Relaxed structures: NbWMo3

Films of NbWMo3 with (100) faces were cut to different thicknesses. Each has the bulk's composition, and bare surfaces. The in-plane lattice was held at the bulk's, and all atoms relaxed.

The (100) surface of NbWMo3 (I4mm), 6.3 Å film, relaxed in r2SCAN:
20
Lattice="15.9743 0 0 0 3.178 0 0 0 17.7373" pbc="T T F"
W 1.92 1.589 6.525
Nb 7.99 1.589 6.52
Mo 14.033 1.589 6.489
Mo 10.736 1.589 6.748
Mo 5.269 1.589 6.778
Nb 15.969 0 7.713
Mo 3.262 0 7.921
Mo 12.715 0 7.885
Mo 6.429 0 8.283
W 9.537 0 8.275
W 1.55 1.589 9.462
Mo 14.416 1.589 9.454
Mo 11.249 1.589 9.816
Mo 4.728 1.589 9.853
Nb 7.982 1.589 10.024
Mo 2.749 0 10.99
Mo 13.256 0 10.96
Nb 0.002 0 11.218
Mo 6.046 0 11.249
W 9.907 0 11.212

The (100) surface of NbWMo3 (I4mm), 6.3 Å film, relaxed in PBEsol:
20
Lattice="15.8449 0 0 0 3.1582 0 0 0 17.7373" pbc="T T F"
W 1.906 1.579 6.524
Nb 7.921 1.579 6.538
Mo 13.926 1.579 6.501
Mo 5.215 1.579 6.789
Mo 10.658 1.579 6.763
Nb 15.836 0 7.715
Mo 3.248 0 7.931
Mo 12.601 0 7.901
Mo 6.383 0 8.301
W 9.452 0 8.295
W 1.53 1.579 9.442
Mo 14.306 1.579 9.436
Mo 4.679 1.579 9.836
Mo 11.17 1.579 9.806
Nb 7.914 1.579 10.022
Mo 13.137 0 10.948
Mo 2.736 0 10.974
Nb -0.001 0 11.199
Mo 6.004 0 11.236
W 9.828 0 11.214

The (100) surface of NbWMo3 (I4mm), 7.9 Å film, relaxed in r2SCAN:
25
Lattice="15.9743 0 0 0 3.178 0 0 0 19.3164" pbc="T T F"
W 1.971 1.589 6.612
Mo 4.595 1.589 6.571
Nb 7.958 1.589 6.565
Mo 11.254 1.589 6.631
Mo 14.079 1.589 6.621
Mo 6.37 0 8.005
W 9.632 0 8.024
Nb 15.967 0 7.987
Mo 3.233 0 8.143
Mo 12.773 0 8.102
W 1.6 1.589 9.658
Mo 4.886 1.589 9.658
Nb 7.986 1.589 9.658
Mo 11.14 1.589 9.658
Mo 14.374 1.589 9.658
Mo 3.233 0 11.173
Mo 12.773 0 11.214
Mo 6.37 0 11.312
W 9.632 0 11.293
Nb 15.967 0 11.33
W 1.971 1.589 12.705
Mo 4.595 1.589 12.745
Mo 11.254 1.589 12.685
Mo 14.079 1.589 12.695
Nb 7.958 1.589 12.752

The (100) surface of NbWMo3 (I4mm), 7.9 Å film, relaxed in PBEsol:
25
Lattice="15.8449 0 0 0 3.1582 0 0 0 19.3164" pbc="T T F"
W 1.909 1.579 6.642
Mo 4.595 1.579 6.61
Nb 7.898 1.579 6.572
Mo 11.158 1.579 6.645
Mo 13.981 1.579 6.643
Mo 6.315 0 8.017
W 9.549 0 8.034
Nb 15.839 0 7.989
Mo 3.205 0 8.147
Mo 12.673 0 8.114
W 1.581 1.579 9.658
Mo 4.837 1.579 9.658
Nb 7.919 1.579 9.658
Mo 11.056 1.579 9.658
Mo 14.268 1.579 9.658
Mo 3.205 0 11.17
Mo 12.673 0 11.203
Mo 6.315 0 11.299
W 9.549 0 11.283
Nb 15.839 0 11.327
W 1.909 1.579 12.675
Mo 4.595 1.579 12.706
Nb 7.898 1.579 12.744
Mo 11.158 1.579 12.671
Mo 13.981 1.579 12.674

The (100) surface of NbWMo3 (I4mm), 9.5 Å film, relaxed in r2SCAN:
30
Lattice="15.9743 0 0 0 3.178 0 0 0 20.8955" pbc="T T F"
Nb 8.009 1.589 6.427
W 1.886 1.589 6.594
Mo 14.059 1.589 6.577
Mo 5.262 1.589 6.68
Mo 10.736 1.589 6.666
Nb 15.961 0 7.848
Mo 3.285 0 7.962
Mo 12.7 0 7.956
Mo 6.434 0 8.193
W 9.543 0 8.214
W 1.656 1.589 9.537
Mo 14.319 1.589 9.544
Mo 4.815 1.589 9.769
Nb 7.971 1.589 9.835
Mo 11.159 1.589 9.77
Mo 3.172 0 11.125
Mo 12.802 0 11.127
Nb 15.958 0 11.061
Mo 6.332 0 11.351
W 9.643 0 11.358
W 1.556 1.589 12.681
Mo 14.421 1.589 12.702
Mo 4.713 1.589 12.94
Mo 11.272 1.589 12.933
Nb 7.974 1.589 13.048
Mo 2.748 0 14.23
Mo 13.249 0 14.215
Mo 6.072 0 14.319
W 9.873 0 14.301
Nb 0.022 0 14.469

The (100) surface of NbWMo3 (I4mm), 9.5 Å film, relaxed in PBEsol:
30
Lattice="15.8449 0 0 0 3.1582 0 0 0 20.8955" pbc="T T F"
Nb 7.941 1.579 6.463
W 1.864 1.579 6.612
Mo 13.948 1.579 6.604
Mo 5.189 1.579 6.709
Mo 10.687 1.579 6.696
Nb 15.831 0 7.862
Mo 3.265 0 7.984
Mo 12.59 0 7.987
Mo 6.383 0 8.215
W 9.465 0 8.233
W 1.638 1.579 9.535
Mo 14.208 1.579 9.543
Mo 4.774 1.579 9.761
Nb 7.906 1.579 9.833
Mo 11.072 1.579 9.767
Mo 3.15 0 11.129
Mo 12.697 0 11.134
Nb 15.828 0 11.062
Mo 6.285 0 11.352
W 9.56 0 11.361
W 1.542 1.579 12.663
Mo 14.306 1.579 12.681
Mo 4.668 1.579 12.908
Mo 11.187 1.579 12.911
Nb 7.908 1.579 13.033
Mo 2.764 0 14.2
Mo 13.111 0 14.186
Mo 6.026 0 14.292
W 9.786 0 14.283
Nb 0.018 0 14.432

The (100) surface of NbWMo3 (I4mm), 11.1 Å film, relaxed in r2SCAN:
35
Lattice="15.9743 0 0 0 3.178 0 0 0 22.4746" pbc="T T F"
Nb 7.924 1.589 6.547
W 1.986 1.589 6.582
Mo 4.586 1.589 6.574
Mo 11.259 1.589 6.65
Mo 14.124 1.589 6.614
Mo 6.359 0 7.992
W 9.633 0 8.016
Nb 15.966 0 7.951
Mo 12.771 0 8.099
Mo 3.23 0 8.159
W 1.621 1.589 9.645
Nb 7.984 1.589 9.632
Mo 14.342 1.589 9.646
Mo 4.834 1.589 9.673
Mo 11.17 1.589 9.678
Mo 3.197 0 11.237
Mo 6.354 0 11.237
W 9.636 0 11.237
Mo 12.791 0 11.237
Nb 15.96 0 11.237
W 1.621 1.589 12.83
Mo 4.834 1.589 12.802
Nb 7.984 1.589 12.843
Mo 11.17 1.589 12.797
Mo 14.342 1.589 12.828
Mo 3.23 0 14.315
Mo 12.771 0 14.376
Mo 6.359 0 14.483
W 9.633 0 14.459
Nb 15.966 0 14.523
Mo 11.259 1.589 15.825
W 1.986 1.589 15.892
Mo 4.586 1.589 15.901
Nb 7.924 1.589 15.928
Mo 14.124 1.589 15.861

The (100) surface of NbWMo3 (I4mm), 11.1 Å film, relaxed in PBEsol:
35
Lattice="15.8449 0 0 0 3.1582 0 0 0 22.4746" pbc="T T F"
W 1.932 1.579 6.623
Mo 4.58 1.579 6.616
Nb 7.865 1.579 6.567
Mo 14.007 1.579 6.64
Mo 11.168 1.579 6.668
Mo 6.309 0 8.017
W 9.55 0 8.036
Nb 15.838 0 7.968
Mo 12.669 0 8.125
Mo 3.203 0 8.175
Nb 7.919 1.579 9.638
W 1.604 1.579 9.657
Mo 4.794 1.579 9.681
Mo 11.081 1.579 9.684
Mo 14.233 1.579 9.652
Mo 3.175 0 11.237
Mo 6.307 0 11.237
W 9.555 0 11.237
Mo 12.687 0 11.237
Nb 15.828 0 11.237
W 1.604 1.579 12.818
Mo 4.794 1.579 12.794
Nb 7.919 1.579 12.837
Mo 11.081 1.579 12.79
Mo 14.233 1.579 12.823
Mo 3.203 0 14.3
Mo 12.669 0 14.35
W 9.55 0 14.438
Mo 6.309 0 14.458
Nb 15.838 0 14.506
Mo 11.168 1.579 15.806
Mo 14.007 1.579 15.835
W 1.932 1.579 15.852
Mo 4.58 1.579 15.858
Nb 7.865 1.579 15.908
